Computed properties of Pt3Cd2 (P-3m1)

Pt3Cd2 was derived from Pt3Ag2 (P-3m1) by replacing Ag by Cd.

Method
Our DFT code relaxed the cell in r2SCAN, with our DFT code's soft PAW datasets, plane waves to 500 eV, Gaussian smearing of 0.1 eV. A copy was also relaxed with the hybrid HSE06 (our DFT code).

Computing times, on virtual CPUs of a shared AMD EPYC server
Method | k-points | One run
r2SCAN (our DFT code) | 16×16×3 | 54 s on 1 CPU
r2SCAN+SOC (our DFT code) | 16×16×3 | 2 min on 2 CPUs
MS0 (VASP) | 16×16×3 | not given
HSE06 (our DFT code) | 13×13×3 | 43 s on 6 CPUs
One run is the wall time to compute the 5-atom cell from scratch, at fixed geometry with those k-points, plus any analysis of its bands, orbitals and charges, which differs between methods.

The plasma energy is the unscreened one, from the bands' slopes on the Fermi surface, which was sampled on a fine grid of its own, and not on the k-mesh. It is not the plasmon's energy, which is shifted by transitions between bands. Among metals that have been measured, Drude fits to optical data mostly come within 10% of such values for simple and noble metals. They are up to about 40% lower for transition metals and their compounds, and lower still for strongly correlated ones. The mean over directions is a root mean square. Spin-orbit coupling can matter with Pt: in tests on metals with 5d elements, it lowered the plasma energy by 5% typically and 17% at most. The resistivity is only the part that phonons cause in a perfect, ordered crystal, by the Boltzmann equation with harmonic phonons and no thermal expansion. In tests, half of 74 compounds measured 1.1 to 2 times r2SCAN's value, or 1.2 to 2.1 times PBEsol's, in part from their defects. A quarter measured more, carbides often several times as much, and a few about a third less than was computed. Spin-orbit coupling is left out, and can matter with Pt: in tests with Ta, W, Re, Ir and Pt, leaving it out put the resistivity 4 to 36% low. The mean over directions is the inverse of the mean conductivity, and is near a polycrystal's value. HSE06 tends to make a metal's bands too wide and its moments too large, so a GGA is often nearer to measurement.

Structure
data_Pt3Cd2
_symmetry_space_group_name_H-M 'P-3m1'
_symmetry_Int_Tables_number 164
_cell_length_a 2.894
_cell_length_b 2.894
_cell_length_c 11.463
_cell_angle_alpha 90
_cell_angle_beta 90
_cell_angle_gamma 120
loop_
_atom_site_label
_atom_site_fract_x
_atom_site_fract_y
_atom_site_fract_z
Cd1 0.6667 0.3333 0.2022
Pt1 0 0 0
Pt2 0.3333 0.6667 0.3992

Stability
At 0 K, r2SCAN finds no imaginary vibration in a supercell of 250 atoms.

Properties
Property | r2SCAN | HSE06
Formation energy (eV/atom) | −0.184 | −0.227
Volume per atom (Å³) | 16.63 | 16.65
Resistivity from phonons at 300 K (mean over directions), in μΩ cm | 8.54 | n/a
Drude plasma energy (mean over directions), in eV | 6.35 | n/a

It has no band gap in r2SCAN, and the states at the Fermi level are mainly Pt d. It has none in HSE06 either.